Relaxed structures: NaNbO3

Biaxial strain was applied to NaNbO3 in the (001) plane. Positive strain is tensile. The atoms and the rest of the lattice relaxed, so that the only stress is the imposed one.

NaNbO3 (Pna21), relaxed in LDA (GPAW) (doubtful):
{"group": "Pna2_1", "cell": {"a": 5.438, "b": 5.36, "c": 7.764}, "sites": [["Na", "4a", 0.0264, 0.0064, 0.2516], ["Nb", "4a", 0.0098, 0.4976, 0.0023], ["O", "4a", 0.0158, 0.4265, 0.7707], ["O", "4a", 0.2007, 0.7937, 0.9852], ["O", "4a", 0.2239, 0.7844, 0.5602]]}

NaNbO3 (Pna21), -1.5% biaxial strain in the (001) plane, relaxed in LDA (GPAW) (doubtful):
{"group": "Pna2_1", "cell": {"a": 5.356, "b": 5.28, "c": 7.862}, "sites": [["Na", "4a", 0.0291, 0.0058, 0.2517], ["Nb", "4a", 0.0028, 0.4962, 0.9992], ["O", "4a", 0.0171, 0.4301, 0.7714], ["O", "4a", 0.1888, 0.8047, 0.9881], ["O", "4a", 0.2158, 0.7938, 0.5596]]}

NaNbO3 (Pna21), +1.5% biaxial strain in the (001) plane, relaxed in LDA (GPAW) (doubtful):
{"group": "Pna2_1", "cell": {"a": 5.519, "b": 5.441, "c": 7.666}, "sites": [["Na", "4a", 0.0238, 0.0065, 0.2535], ["Nb", "4a", 0.0208, 0.4995, 0.0066], ["O", "4a", 0.0138, 0.4246, 0.7691], ["O", "4a", 0.2141, 0.7821, 0.9819], ["O", "4a", 0.2284, 0.7775, 0.5589]]}

NaNbO3 (Pna21), +3% biaxial strain in the (001) plane, relaxed in LDA (GPAW) (doubtful):
{"group": "Pna2_1", "cell": {"a": 5.6, "b": 5.521, "c": 7.562}, "sites": [["Na", "4a", 0.0216, 0.0069, 0.2587], ["Nb", "4a", 0.034, 0.502, 0.0129], ["O", "4a", 0.0111, 0.4232, 0.7659], ["O", "4a", 0.2285, 0.774, 0.5557], ["O", "4a", 0.229, 0.7703, 0.9767]]}

NaNbO3 (Pna21), +3% biaxial strain in the (001) plane, other dimensions held, relaxed in LDA (GPAW) (doubtful):
{"group": "Pna2_1", "cell": {"a": 5.6, "b": 5.521, "c": 7.764}, "sites": [["Na", "4a", 0.0157, 0.0045, 0.2493], ["Nb", "4a", 0.0248, 0.4985, 0.0059], ["O", "4a", 0.0089, 0.4343, 0.7709], ["O", "4a", 0.2253, 0.7693, 0.9887], ["O", "4a", 0.2382, 0.7681, 0.5552]]}
